Relaxed structures: CdGa2Se4

In CdGa2Se4, every Ga atom was replaced by Sc or In. Each began in the structure of CdGa2Se4, and the atoms and the lattice relaxed within its symmetry.

CdSc2Se4 (P-42m), relaxed in r2SCAN:
{"group": "P-42m", "cell": {"a": 5.937, "c": 5.922}, "sites": [["Cd", "1a", 0, 0, 0], ["Sc", "2f", 0, 0.5, 0.5], ["Se", "4n", 0.2637, 0.2637, 0.2491]]}

CdSc2Se4 (P-42m), relaxed in PBEsol:
{"group": "P-42m", "cell": {"a": 5.853, "c": 5.813}, "sites": [["Cd", "1a", 0, 0, 0], ["Sc", "2f", 0, 0.5, 0.5], ["Se", "4n", 0.2694, 0.2694, 0.2427]]}

CdSc2Se4 (P-42m), held on the lattice of CdGa2Se4, relaxed in r2SCAN:
{"group": "P-42m", "cell": {"a": 5.508, "c": 6.011}, "sites": [["Cd", "1a", 0, 0, 0], ["Sc", "2f", 0, 0.5, 0.5], ["Se", "4n", 0.2796, 0.2796, 0.2347]]}

CdSc2Se4 (P-42m), held on the lattice of CdGa2Se4, relaxed in PBEsol:
{"group": "P-42m", "cell": {"a": 5.477, "c": 5.901}, "sites": [["Cd", "1a", 0, 0, 0], ["Sc", "2f", 0, 0.5, 0.5], ["Se", "4n", 0.2846, 0.2846, 0.2298]]}
